Crystal record: Zn4CoGaO7 (P63/mmc)

The starting structure is that of Zn4InGaO7 (P63/mmc), with In replaced by Co.

VASP relaxed the atoms and the lattice in PBE+U, with PBE PAW potentials (O, Co, Zn, Ga_d), a 520 eV cutoff, Gaussian smearing of 0.05 eV, U = 3.32 eV on Co d and 8×8×1 k-points along the computed cell's own vectors. r2SCAN was run once at that geometry, with no U, from the same starting spins. The spins are collinear and spin–orbit coupling is left out, so no moment has an orbital part. An atom's moment is the part within a sphere round it, so the atoms' moments needn't add up to the cell's. In a test, such moments on V to Ni lay typically 0.2 to 0.4 μB from measured ordered moments. In a test, a search of spin orders like the one below ended with antiparallel spins for three in four known antiferromagnets, and with parallel ones for seven in eight ferromagnets.

Computing times, on virtual CPUs of a shared server
Method | k-points | Work | Runs | Total CPU time
PBE+U (VASP) | 8×8×1 | 1 cell of 26 atoms, relaxed | 7 | 4.4 h
r2SCAN (VASP) | 8×8×1 | 1 cell of 26 atoms, fixed geometry | 1 | 4 h
A total includes any relaxation, mostly from another method's geometry, and further runs for band edges, spin states, other properties or references, whose cells and meshes can differ.

The PBE+U formation energy is against the pure elements, each relaxed by the same method but with no U on Co. It includes the fitted corrections of Wang et al. (2021) that the Materials Project uses: −0.687 eV for each O and −1.638 eV for each Co. In a test on known compounds, such values lay typically 0.05 eV per atom from measured enthalpies, and over 0.18 in one case of ten. It doesn't show whether the crystal is stable against other compounds.

The crystal is hexagonal, P63/mmc (No. 194), with a = 3.254 Å, c = 33.191 Å. These and the sites are of the conventional cell, and the computed one has 26 atoms.

Element | Site | Position | Spin moment in PBE+U (μB) | Spin moment in r2SCAN (μB)
O | 4f | 2/3, 1/3, 0.0282 | 0.35 | 0.40
O | 4e | 0, 0, 0.1083 | 0.01 | 0.01
O | 4f | 2/3, 1/3, 0.1889 | 0.00 | 0.00
O | 2b | 0, 0, 1/4 | 0.00 | 0.00
Co | 2a | 0, 0, 0 | 3.09 | 3.04
Zn | 4f | 2/3, 1/3, 0.0878 | 0.02 | 0.02
Zn | 4e | 0, 0, 0.1686 | 0.00 | 0.00
Ga | 2d | 2/3, 1/3, 1/4 | 0.00 | 0.00

Property | Method and value
Net spin moment of the 26-atom cell | PBE+U gives 8.00 μB, r2SCAN gives 8.00 μB
Formation energy | PBE+U gives −1.725 eV/atom
Volume | PBE+U gives 11.71 Å³ per atom

In PBE+U the state given has parallel spins, and a gap at the computed k-points. Its spins started with sizes of 4 μB on Co. The crystal was first relaxed from a start with parallel spins, and one other pattern of signs was then tried at that geometry. The first state is the one given. The other had antiparallel spins that cancel, and lay within 1 meV per atom of Co of it, above or below. So small a difference leaves the true order open. The same was done from low starting moments on Co, which ended 11 meV per atom higher, with no moment on Co. The relaxation kept the symmetry of the atoms and their starting spins. Any distortions of under 0.02 Å were then averaged out.